Relaxed structures: SrBi2O4

Biaxial strain was applied to SrBi2O4 in the (100) plane. Positive strain is tensile. The atoms and the rest of the lattice relaxed, so that the only stress is the imposed one.

SrBi2O4 (C2/m), -1.5% biaxial strain in the (100) plane, relaxed in r2SCAN+D3(BJ):
{"group": "C2/m", "cell": {"a": 19.436, "b": 4.264, "c": 5.94, "beta": 93.25}, "sites": [["Bi", "4i", 0.0749, 0.5, 0.2759], ["Bi", "4i", 0.1028, 0, 0.8057], ["O", "4i", 0.0928, 0, 0.1698], ["O", "4i", 0.0929, 0.5, 0.9236], ["O", "4i", 0.1719, 0.5, 0.4275], ["O", "4i", 0.2062, 0, 0.8487], ["Sr", "4i", 0.2334, 0, 0.2621]]}

SrBi2O4 (C2/m), -1.5% biaxial strain in the (100) plane, relaxed in rVV10:
{"group": "C2/m", "cell": {"a": 19.525, "b": 4.332, "c": 6.013, "beta": 93.4}, "sites": [["Bi", "4i", 0.073, 0.5, 0.2771], ["Bi", "4i", 0.1017, 0, 0.802], ["O", "4i", 0.0858, 0.5, 0.9164], ["O", "4i", 0.0916, 0, 0.1706], ["O", "4i", 0.1724, 0.5, 0.4278], ["O", "4i", 0.2066, 0, 0.8506], ["Sr", "4i", 0.2331, 0, 0.2623]]}

SrBi2O4 (C2/m), -1.5% biaxial strain in the (100) plane, relaxed in HSE06+D3(BJ):
{"group": "C2/m", "cell": {"a": 19.132, "b": 4.228, "c": 5.826, "beta": 92.83}, "sites": [["Bi", "4i", 0.0723, 0.5, 0.2783], ["Bi", "4i", 0.1014, 0, 0.8021], ["O", "4i", 0.09, 0, 0.1698], ["O", "4i", 0.0904, 0.5, 0.9215], ["O", "4i", 0.1702, 0.5, 0.4289], ["O", "4i", 0.2056, 0, 0.8468], ["Sr", "4i", 0.2325, 0, 0.2634]]}

SrBi2O4 (C2/m), -0.75% biaxial strain in the (100) plane, relaxed in r2SCAN+D3(BJ):
{"group": "C2/m", "cell": {"a": 19.35, "b": 4.296, "c": 5.985, "beta": 93.54}, "sites": [["Bi", "4i", 0.0755, 0.5, 0.276], ["Bi", "4i", 0.1015, 0, 0.8113], ["O", "4i", 0.0922, 0, 0.1714], ["O", "4i", 0.0932, 0.5, 0.9263], ["O", "4i", 0.1732, 0.5, 0.4239], ["O", "4i", 0.2054, 0, 0.8506], ["Sr", "4i", 0.2345, 0, 0.2609]]}

SrBi2O4 (C2/m), -0.75% biaxial strain in the (100) plane, relaxed in rVV10:
{"group": "C2/m", "cell": {"a": 19.429, "b": 4.365, "c": 6.059, "beta": 93.75}, "sites": [["Bi", "4i", 0.0737, 0.5, 0.2772], ["Bi", "4i", 0.1002, 0, 0.8075], ["O", "4i", 0.0866, 0.5, 0.9196], ["O", "4i", 0.0906, 0, 0.1721], ["O", "4i", 0.1738, 0.5, 0.4238], ["O", "4i", 0.2057, 0, 0.8522], ["Sr", "4i", 0.2343, 0, 0.261]]}

SrBi2O4 (C2/m), -0.75% biaxial strain in the (100) plane, relaxed in HSE06+D3(BJ):
{"group": "C2/m", "cell": {"a": 19.05, "b": 4.26, "c": 5.87, "beta": 93.1}, "sites": [["Bi", "4i", 0.0729, 0.5, 0.2782], ["Bi", "4i", 0.1002, 0, 0.8075], ["O", "4i", 0.0893, 0, 0.1713], ["O", "4i", 0.0909, 0.5, 0.9243], ["O", "4i", 0.1714, 0.5, 0.4257], ["O", "4i", 0.2049, 0, 0.8487], ["Sr", "4i", 0.2336, 0, 0.2623]]}

SrBi2O4 (C2/m), +0.75% biaxial strain in the (100) plane, relaxed in r2SCAN+D3(BJ):
{"group": "C2/m", "cell": {"a": 19.211, "b": 4.361, "c": 6.076, "beta": 94.2}, "sites": [["Bi", "4i", 0.0769, 0.5, 0.2754], ["Bi", "4i", 0.099, 0, 0.8214], ["O", "4i", 0.0915, 0, 0.1746], ["O", "4i", 0.0932, 0.5, 0.9307], ["O", "4i", 0.176, 0.5, 0.4165], ["O", "4i", 0.2038, 0, 0.854], ["Sr", "4i", 0.2369, 0, 0.2585]]}

SrBi2O4 (C2/m), +0.75% biaxial strain in the (100) plane, relaxed in rVV10:
{"group": "C2/m", "cell": {"a": 19.264, "b": 4.431, "c": 6.15, "beta": 94.43}, "sites": [["Bi", "4i", 0.0749, 0.5, 0.2765], ["Bi", "4i", 0.0976, 0, 0.8175], ["O", "4i", 0.0876, 0.5, 0.9246], ["O", "4i", 0.0893, 0, 0.1749], ["O", "4i", 0.1765, 0.5, 0.4166], ["O", "4i", 0.2042, 0, 0.8552], ["Sr", "4i", 0.2366, 0, 0.2587]]}

SrBi2O4 (C2/m), +0.75% biaxial strain in the (100) plane, relaxed in HSE06+D3(BJ):
{"group": "C2/m", "cell": {"a": 18.928, "b": 4.324, "c": 5.958, "beta": 93.68}, "sites": [["Bi", "4i", 0.0743, 0.5, 0.2775], ["Bi", "4i", 0.0981, 0, 0.8174], ["O", "4i", 0.0886, 0, 0.1742], ["O", "4i", 0.0912, 0.5, 0.9287], ["O", "4i", 0.174, 0.5, 0.419], ["O", "4i", 0.2036, 0, 0.8523], ["Sr", "4i", 0.2359, 0, 0.2599]]}

SrBi2O4 (C2/m), +1.5% biaxial strain in the (100) plane, relaxed in r2SCAN+D3(BJ):
{"group": "C2/m", "cell": {"a": 19.158, "b": 4.393, "c": 6.121, "beta": 94.55}, "sites": [["Bi", "4i", 0.0777, 0.5, 0.2746], ["Bi", "4i", 0.098, 0, 0.8259], ["O", "4i", 0.0915, 0, 0.1759], ["O", "4i", 0.0934, 0.5, 0.9325], ["O", "4i", 0.1773, 0.5, 0.4132], ["O", "4i", 0.2032, 0, 0.8555], ["Sr", "4i", 0.238, 0, 0.2574]]}

SrBi2O4 (C2/m), +1.5% biaxial strain in the (100) plane, relaxed in rVV10:
{"group": "C2/m", "cell": {"a": 19.195, "b": 4.464, "c": 6.196, "beta": 94.76}, "sites": [["Bi", "4i", 0.0756, 0.5, 0.2756], ["Bi", "4i", 0.0966, 0, 0.8218], ["O", "4i", 0.088, 0.5, 0.9265], ["O", "4i", 0.089, 0, 0.176], ["O", "4i", 0.1777, 0.5, 0.4136], ["O", "4i", 0.2036, 0, 0.8565], ["Sr", "4i", 0.2377, 0, 0.2576]]}

SrBi2O4 (C2/m), +1.5% biaxial strain in the (100) plane, relaxed in r2SCAN+D3(BJ)-ATM:
{"group": "C2/m", "cell": {"a": 19.239, "b": 4.396, "c": 6.167, "beta": 95.0}, "sites": [["Bi", "4i", 0.0789, 0.5, 0.2744], ["Bi", "4i", 0.0977, 0, 0.829], ["O", "4i", 0.0923, 0, 0.1764], ["O", "4i", 0.0933, 0.5, 0.9343], ["O", "4i", 0.1786, 0.5, 0.4103], ["O", "4i", 0.2025, 0, 0.857], ["Sr", "4i", 0.2387, 0, 0.2565]]}

SrBi2O4 (C2/m), +1.5% biaxial strain in the (100) plane, relaxed in HSE06+D3(BJ):
{"group": "C2/m", "cell": {"a": 18.879, "b": 4.356, "c": 6.003, "beta": 94.0}, "sites": [["Bi", "4i", 0.075, 0.5, 0.2769], ["Bi", "4i", 0.0971, 0, 0.822], ["O", "4i", 0.0885, 0, 0.1757], ["O", "4i", 0.0913, 0.5, 0.9306], ["O", "4i", 0.1752, 0.5, 0.4158], ["O", "4i", 0.2029, 0, 0.854], ["Sr", "4i", 0.237, 0, 0.2588]]}

SrBi2O4 (C2/m), +1.5% biaxial strain in the (100) plane, other dimensions held, relaxed in r2SCAN+D3(BJ):
{"group": "C2/m", "cell": {"a": 19.277, "b": 4.393, "c": 6.121, "beta": 93.89}, "sites": [["Bi", "4i", 0.0784, 0.5, 0.2777], ["Bi", "4i", 0.0993, 0, 0.8292], ["O", "4i", 0.0926, 0, 0.1794], ["O", "4i", 0.0947, 0.5, 0.9356], ["O", "4i", 0.1771, 0.5, 0.4159], ["O", "4i", 0.2037, 0, 0.8564], ["Sr", "4i", 0.238, 0, 0.2579]]}

SrBi2O4 (C2/m), +1.5% biaxial strain in the (100) plane, other dimensions held, relaxed in rVV10:
{"group": "C2/m", "cell": {"a": 19.339, "b": 4.464, "c": 6.196, "beta": 94.12}, "sites": [["Bi", "4i", 0.0765, 0.5, 0.2783], ["Bi", "4i", 0.0978, 0, 0.8249], ["O", "4i", 0.0892, 0.5, 0.9294], ["O", "4i", 0.0902, 0, 0.1792], ["O", "4i", 0.1775, 0.5, 0.4158], ["O", "4i", 0.204, 0, 0.8574], ["Sr", "4i", 0.2377, 0, 0.258]]}

SrBi2O4 (C2/m), +1.5% biaxial strain in the (100) plane, other dimensions held, relaxed in HSE06+D3(BJ):
{"group": "C2/m", "cell": {"a": 18.989, "b": 4.356, "c": 6.003, "beta": 93.46}, "sites": [["Bi", "4i", 0.0757, 0.5, 0.2794], ["Bi", "4i", 0.0981, 0, 0.8247], ["O", "4i", 0.0894, 0, 0.1785], ["O", "4i", 0.0922, 0.5, 0.933], ["O", "4i", 0.1751, 0.5, 0.4175], ["O", "4i", 0.2033, 0, 0.8548], ["Sr", "4i", 0.237, 0, 0.2593]]}
